Relaxed structures: Ga5AlP4As2

One point defect at a time was put into Ga5AlP4As2: Ga-on-P antisite (site 4 of 4); As-on-Ga antisite (site 1 of 5). The perfect cell has 36 atoms. Its lattice was held, and the atoms relaxed.

A neutral Ga-on-P antisite (site 4 of 4) in Ga5AlP4As2 (P3m1), 36-atom cell, relaxed in PBE (VASP):
{"group": "P31m", "cell": {"a": 6.838, "c": 19.635}, "sites": [["Al", "1a", 0, 0, 0.2283], ["Al", "2b", "1/3", "2/3", 0.2281], ["As", "1a", 0, 0, 0.6087], ["As", "2b", "1/3", "2/3", 0.6103], ["As", "3c", 0, 0.3313, 0.389], ["Ga", "1a", 0, 0, 0.1], ["Ga", "1a", 0, 0, 0.7314], ["Ga", "2b", "1/3", "2/3", 0.0997], ["Ga", "3c", 0, 0.3376, 0.9016], ["Ga", "3c", 0, 0.3444, 0.7753], ["Ga", "3c", 0, 0.6635, 0.4356], ["Ga", "3c", 0, 0.6685, 0.5614], ["P", "2b", "1/3", "2/3", 0.7291], ["P", "3c", 0, 0.3329, 0.2688], ["P", "3c", 0, 0.6678, 0.0567], ["P", "3c", 0, 0.6694, 0.944]]}

A neutral As-on-Ga antisite (site 1 of 5) in Ga5AlP4As2 (P3m1), 36-atom cell, spin-polarized, relaxed in PBE (VASP):
{"group": "P31m", "cell": {"a": 6.838, "c": 19.635}, "sites": [["Al", "3c", 0, 0.3323, 0.2269], ["As", "1a", 0, 0, 0.4334], ["As", "3c", 0, 0.3339, 0.6112], ["As", "3c", 0, 0.6491, 0.3882], ["Ga", "1a", 0, 0, 0.565], ["Ga", "2b", "1/3", "2/3", 0.4411], ["Ga", "2b", "1/3", "2/3", 0.5654], ["Ga", "3c", 0, 0.3328, 0.0987], ["Ga", "3c", 0, 0.6662, 0.7739], ["Ga", "3c", 0, 0.6664, 0.9002], ["P", "1a", 0, 0, 0.0551], ["P", "1a", 0, 0, 0.9422], ["P", "2b", "1/3", "2/3", 0.0555], ["P", "2b", "1/3", "2/3", 0.9426], ["P", "3c", 0, 0.3328, 0.7316], ["P", "3c", 0, 0.6659, 0.2677]]}
